Relaxed structures: GaAlP2

Films of GaAlP2 were cut with (010) or (110) faces. Each has the bulk's composition, and bare surfaces. Indices refer to the conventional cell of the ordered crystal (Pmc21). On the hexagonal axes of the simpler crystal in which Al and Ga aren't told apart, (010) is of the type {10-10} and (110) is of the type {10-10}. The in-plane lattice was held at the bulk's, and all atoms relaxed.

The (110) surface of GaAlP2 (Pmc21), 10.0 Å film, relaxed in PBEsol:
24
Lattice="6.3318 0 0 0 7.6922 0 0 0 20.7832" pbc="T T F"
P 3.893 1.924 6.294
P 3.877 5.774 6.286
Ga 6.017 1.93 7.023
Al 6.011 5.769 7.029
Ga 3.284 0.003 7.514
Al 3.289 3.851 7.518
P 0.863 0.008 7.61
P 0.868 3.845 7.621
P 4.006 0.006 9.796
P 4.007 3.85 9.8
Al 0.055 0.005 9.872
Ga 0.047 3.85 9.888
Ga 3.213 1.929 10.895
Al 3.221 5.774 10.911
P 0.841 1.929 10.984
P 0.84 5.773 10.987
P 4.034 1.934 13.162
P 4.029 5.771 13.173
Al 0.123 1.927 13.265
Ga 0.119 5.776 13.269
Al 2.845 0.01 13.754
Ga 2.851 3.849 13.76
P 0.711 0.005 14.498
P 0.727 3.855 14.49
